CdIrAlSn (Cmc21)

This crystal was derived from CaIrSn2 (Cmcm) by replacing Ca by Cd, then replacing 50% of the Sn by Al in an ordered pattern.

We optimised the atoms and lattice with plane-wave r2SCAN in VASP, keeping the symmetry. For comparison we relaxed it with the machine-learned potential PET-MAD-S 1.6 and SOGGA (VASP).

Computing times, on virtual CPUs of a shared Intel Xeon server
Method | k-points | One run
r2SCAN (VASP) | 9×9×4 | not given
r2SCAN (GPAW) | 9×9×4 | 4.1 min on 8 CPUs
SOGGA (VASP) | 9×9×4 | not given
PET-MAD-S 1.6 | n/a | under 1 s on 1 CPU
One run is the wall time to compute the 8-atom cell from scratch, at fixed geometry with those k-points, plus any analysis of its bands, orbitals and charges, which differs between methods.

SOGGA is a GGA for solids, which keeps the gradient expansion to second order. The density of states is a broadened average over interpolated bands, and can be 20% or more from the value at the Fermi level itself.

{"space_group": "Cmc21 (No. 36)", "abc_angstrom": [4.014, 9.716, 7.806], "angles": [90, 90, 90], "sites": [["Cd", "4a", 0, 0.0651, 0.7584], ["Sn", "4a", 0, 0.6269, 0.4506], ["Al", "4a", 0, 0.6646, 0.0491], ["Ir", "4a", 0, 0.2204, 0.2419]]}

Formation energy (eV/atom): r2SCAN gives −0.315, PET-MAD-S 1.6 gives −0.302, SOGGA gives −0.296
Volume per atom (Å³): r2SCAN gives 19.03, PET-MAD-S 1.6 gives 18.80, SOGGA gives 18.50
Bulk modulus (GPa): PET-MAD-S 1.6 gives 103
Density of states within 0.4 eV of E_F (states/eV per atom): r2SCAN gives 0.32, SOGGA gives 0.33

It has no band gap in r2SCAN.

At 0 K, PET-MAD-S 1.6 finds no imaginary vibration in a supercell of 64 atoms.